Relaxed structures: In2GaPSb2

In In2GaPSb2, every Ga atom was replaced by B or Al. Each began in the structure of In2GaPSb2, and the atoms and the lattice relaxed within its symmetry.

In2AlPSb2 (P3m1), relaxed in PBE:
{"group": "P3m1", "cell": {"a": 4.433, "c": 10.891}, "sites": [["Al", "1a", 0, 0, 0.0009], ["In", "1b", "1/3", "2/3", 0.3455], ["In", "1c", "2/3", "1/3", 0.6522], ["P", "1c", "2/3", "1/3", 0.4157], ["Sb", "1a", 0, 0, 0.7546], ["Sb", "1b", "1/3", "2/3", 0.0811]]}

In2AlPSb2 (P3m1), held on the lattice of In2GaPSb2, relaxed in PBE:
{"group": "P3m1", "cell": {"a": 4.435, "c": 10.889}, "sites": [["Al", "1a", 0, 0, 0.0009], ["In", "1b", "1/3", "2/3", 0.3455], ["In", "1c", "2/3", "1/3", 0.6522], ["P", "1c", "2/3", "1/3", 0.4157], ["Sb", "1a", 0, 0, 0.7546], ["Sb", "1b", "1/3", "2/3", 0.081]]}
